Relaxed structures: CuGe2As3

In CuGe2As3, one As atom in 15 (next to 2 Cu and 2 Ge) was replaced by S or Se. All runs used one cell of 30 atoms, in which the atoms and the lattice relaxed.

CuGe2As3 (Cm), relaxed in r2SCAN (our DFT code):
{"group": "Cm", "cell": {"a": 6.879, "b": 11.835, "c": 3.971, "beta": 125.25}, "sites": [["As", "2a", 0.2188, 0, 0.7188], ["As", "4b", 0.2456, 0.3401, 0.7456], ["Cu", "2a", 0.499, 0.5, 0.999], ["Ge", "4b", 0.4775, 0.1637, 0.9775]]}

CuGe2As3 (Cm), relaxed in PBEsol (our DFT code):
{"group": "Cm", "cell": {"a": 6.86, "b": 11.815, "c": 3.966, "beta": 125.29}, "sites": [["As", "2a", 0.2845, 0.5, 0.2846], ["As", "4b", 0.2531, 0.1587, 0.2534], ["Cu", "2a", 0.0003, 0, 0], ["Ge", "4b", 0.0225, 0.3361, 0.0223]]}

CuGe2As3 (Cm), relaxed in LDA (CP2K):
{"group": "Cm", "cell": {"a": 6.811, "b": 11.714, "c": 3.931, "beta": 125.24}, "sites": [["As", "2a", 0.2819, 0.5, 0.2819], ["As", "4b", 0.2542, 0.1594, 0.2543], ["Cu", "2a", 0.0006, 0, 0.0005], ["Ge", "4b", 0.0226, 0.336, 0.0226]]}

S substituting for As (next to 2 Cu and 2 Ge) in CuGe2As3 (Cm), 1 in 15, relaxed in r2SCAN (our DFT code):
30
Lattice="5.9816 5.9173 2.7921 -5.9816 5.9173 -2.7921 -7.9746 0 5.5821" pbc="T T T"
As -3.965 5.917 -1.594
Ge -3.977 3.974 -0.137
Ge -3.977 7.861 -0.137
As -5.954 4.037 1.373
As -2.017 4.029 1.387
As 1.982 4.04 1.358
As -5.954 7.797 1.373
As -2.017 7.805 1.387
As 1.982 7.795 1.358
Ge -5.99 1.933 2.643
Ge -5.99 9.901 2.643
Ge -1.972 1.916 2.657
Ge -1.972 9.918 2.657
Cu -13.946 5.917 2.789
Cu -9.922 5.917 2.805
Cu -5.856 5.917 2.84
Cu -2.127 5.917 2.838
Cu 1.953 5.917 2.802
As -7.908 5.917 3.993
As -0.073 5.917 3.975
As 3.979 5.917 3.971
As -3.984 1.844 4.117
As -3.984 9.991 4.117
As -7.973 1.887 4.156
S -3.989 5.917 4.161
As -7.973 9.948 4.156
Ge -3.991 3.914 5.455
Ge -7.997 3.989 5.461
Ge -7.997 7.845 5.461
Ge -3.991 7.92 5.455

S substituting for As (next to 2 Cu and 2 Ge) in CuGe2As3 (Cm), 1 in 15, relaxed in PBEsol (our DFT code):
30
Lattice="5.9831 5.898 2.7766 -5.9831 5.898 -2.7766 -7.9774 0 5.5529" pbc="T T T"
Cu -5.971 5.898 -2.766
As -3.961 5.898 -1.608
Ge -3.976 3.959 -0.137
Ge -3.976 7.837 -0.137
As -5.954 4.045 1.371
As -2.016 4.035 1.388
As 1.978 4.043 1.355
As -5.954 7.751 1.371
As -2.016 7.761 1.388
As 1.978 7.753 1.355
Ge -5.994 1.931 2.627
Ge -1.968 1.911 2.642
Ge -5.994 9.865 2.627
Ge -1.968 9.885 2.642
Cu -9.921 5.898 2.796
Cu -5.838 5.898 2.847
Cu -2.147 5.898 2.845
Cu 1.946 5.898 2.798
As -7.904 5.898 3.944
As -0.082 5.898 3.93
As 3.977 5.898 3.924
As -3.985 1.826 4.094
As -7.975 1.866 4.141
S -3.991 5.898 4.127
As -7.975 9.93 4.141
As -3.985 9.97 4.094
Ge -3.994 3.899 5.43
Ge -8.004 3.978 5.43
Ge -8.004 7.818 5.43
Ge -3.994 7.897 5.43

S substituting for As (next to 2 Cu and 2 Ge) in CuGe2As3 (Cm), 1 in 15, relaxed in LDA (CP2K):
30
Lattice="5.9306 5.8464 2.7577 -5.9306 5.8464 -2.7577 -7.9068 0 5.5139" pbc="T T T"
Cu -5.919 5.846 -2.748
As -3.926 5.846 -1.583
Ge -3.941 3.923 -0.137
Ge -3.941 7.769 -0.137
As 1.962 3.999 1.34
As 1.962 7.694 1.34
As -5.901 4.002 1.357
As -1.997 3.992 1.373
As -5.901 7.69 1.357
As -1.997 7.701 1.373
Ge -5.942 1.914 2.606
Ge -1.951 1.894 2.623
Ge -5.942 9.779 2.606
Ge -1.951 9.798 2.623
Cu -9.831 5.846 2.779
Cu -5.778 5.846 2.828
Cu -2.138 5.846 2.825
Cu 1.928 5.846 2.777
As -7.829 5.846 3.929
As -0.086 5.846 3.913
As 3.941 5.846 3.91
As -3.95 1.816 4.06
As -7.906 1.858 4.106
S -3.956 5.846 4.109
As -7.906 9.835 4.106
As -3.95 9.877 4.06
Ge -7.93 3.942 5.39
Ge -3.958 3.86 5.391
Ge -7.93 7.75 5.39
Ge -3.958 7.832 5.391

Se substituting for As (next to 2 Cu and 2 Ge) in CuGe2As3 (Cm), 1 in 15, relaxed in r2SCAN (our DFT code):
30
Lattice="6.0211 5.9266 2.7986 -6.0211 5.9266 -2.7986 -8.0282 0 5.5971" pbc="T T T"
Cu -6.014 5.927 -2.79
As -4.001 5.927 -1.597
Ge -4.012 3.986 -0.131
Ge -4.012 7.867 -0.131
As -6.008 4.032 1.362
As -2.022 4.025 1.368
As 1.99 4.041 1.378
As -6.008 7.822 1.362
As -2.022 7.828 1.368
As 1.99 7.812 1.378
Ge -6.029 1.939 2.658
Ge -1.991 1.928 2.663
Ge -6.029 9.914 2.658
Ge -1.991 9.926 2.663
Cu -10.012 5.927 2.816
Cu -6.012 5.927 2.78
Cu -2.025 5.927 2.775
Cu 1.991 5.927 2.817
As -8 5.927 4.014
As -0.032 5.927 3.996
As 4.014 5.927 3.991
As -4.012 1.845 4.129
Se -4.015 5.927 4.127
As -4.012 10.008 4.129
As -8.015 1.892 4.177
As -8.015 9.961 4.177
Ge -4.017 3.868 5.526
Ge -8.04 3.991 5.48
Ge -8.04 7.862 5.48
Ge -4.017 7.985 5.526

Se substituting for As (next to 2 Cu and 2 Ge) in CuGe2As3 (Cm), 1 in 15, relaxed in PBEsol (our DFT code):
30
Lattice="6.017 5.9106 2.7844 -6.017 5.9106 -2.7844 -8.0232 0 5.5698" pbc="T T T"
Cu -6.008 5.911 -2.769
As -3.996 5.911 -1.61
Ge -4.009 3.973 -0.131
Ge -4.009 7.848 -0.131
As -6.003 4.039 1.362
As -2.021 4.031 1.369
As 1.987 4.046 1.377
As -6.003 7.782 1.362
As -2.021 7.79 1.369
As 1.987 7.775 1.377
Ge -6.027 1.936 2.642
Ge -1.987 1.923 2.649
Ge -6.027 9.885 2.642
Ge -1.987 9.898 2.649
Cu -10.002 5.911 2.811
Cu -5.989 5.911 2.786
Cu -2.041 5.911 2.779
Cu 1.987 5.911 2.813
As 4.012 5.911 3.949
As -7.99 5.911 3.971
As -0.037 5.911 3.953
As -4.009 1.822 4.109
Se -4.012 5.911 4.096
As -4.009 9.999 4.109
As -8.01 1.873 4.163
As -8.01 9.949 4.163
Ge -4.016 3.851 5.5
Ge -8.037 3.981 5.451
Ge -8.037 7.84 5.451
Ge -4.016 7.97 5.5

Se substituting for As (next to 2 Cu and 2 Ge) in CuGe2As3 (Cm), 1 in 15, relaxed in LDA (CP2K):
30
Lattice="5.9698 5.8579 2.7655 -5.9698 5.8579 -2.7655 -7.9592 0 5.5297" pbc="T T T"
Cu -5.962 5.858 -2.749
As -3.965 5.858 -1.586
Ge -3.977 3.936 -0.131
Ge -3.977 7.779 -0.131
As -5.956 3.994 1.345
As -5.956 7.721 1.345
As -2.004 3.986 1.352
As 1.971 4.002 1.362
As -2.004 7.73 1.352
As 1.971 7.714 1.362
Ge -5.98 1.92 2.622
Ge -1.971 1.907 2.63
Ge -5.98 9.796 2.622
Ge -1.971 9.809 2.63
Cu -9.922 5.858 2.791
Cu -5.94 5.858 2.767
Cu -2.025 5.858 2.758
Cu 1.972 5.858 2.794
As -0.039 5.858 3.938
As 3.98 5.858 3.935
As -7.925 5.858 3.955
As -3.978 1.815 4.074
As -7.947 1.864 4.128
Se -3.98 5.858 4.076
As -7.947 9.852 4.128
As -3.978 9.901 4.074
Ge -7.971 3.944 5.411
Ge -7.971 7.771 5.411
Ge -3.984 3.816 5.461
Ge -3.984 7.9 5.461
